Relaxed structures: K2LiOs2O6

A uniaxial stress strained K2LiOs2O6 along [0001]. Positive strain is tensile. Indices refer to the conventional cell of the ordered crystal (R-3). The atoms and the rest of the lattice relaxed, so that the only stress is the imposed one.

K2LiOs2O6 (R-3), spin-polarized, unstable to distortion according to a learned potential, relaxed in PBE (VASP):
{"group": "R-3", "cell": {"a": 5.444, "c": 18.404}, "sites": [["K", "6c", 0, 0, 0.1573], ["Li", "3a", 0, 0, 0], ["O", "18f", 0.0043, 0.3749, 0.9437], ["Os", "6c", 0, 0, 0.3353]]}

K2LiOs2O6 (R-3), -0.8% uniaxial strain along [0001], spin-polarized, relaxed in PBE (VASP):
{"group": "R-3", "cell": {"a": 5.449, "c": 18.257}, "sites": [["K", "6c", 0, 0, 0.1572], ["Li", "3a", 0, 0, 0], ["O", "18f", 0.0044, 0.6294, 0.9434], ["Os", "6c", 0, 0, 0.3354]]}

K2LiOs2O6 (R-3), -1.6% uniaxial strain along [0001], spin-polarized, relaxed in PBE (VASP):
{"group": "R-3", "cell": {"a": 5.456, "c": 18.109}, "sites": [["K", "6c", 0, 0, 0.1571], ["Li", "3a", 0, 0, 0], ["O", "18f", 0.0045, 0.6294, 0.9432], ["Os", "6c", 0, 0, 0.3355]]}

K2LiOs2O6 (R-3), -2.4% uniaxial strain along [0001], spin-polarized, relaxed in PBE (VASP):
{"group": "R-3", "cell": {"a": 5.462, "c": 17.962}, "sites": [["K", "6c", 0, 0, 0.157], ["Li", "3a", 0, 0, 0], ["O", "18f", 0.0046, 0.3752, 0.943], ["Os", "6c", 0, 0, 0.3356]]}

K2LiOs2O6 (R-3), -2.4% uniaxial strain along [0001], other dimensions held, spin-polarized, relaxed in PBE (VASP):
{"group": "R-3", "cell": {"a": 5.443, "c": 17.962}, "sites": [["K", "6c", 0, 0, 0.1571], ["Li", "3a", 0, 0, 0], ["O", "18f", 0.0045, 0.3746, 0.9428], ["Os", "6c", 0, 0, 0.3356]]}
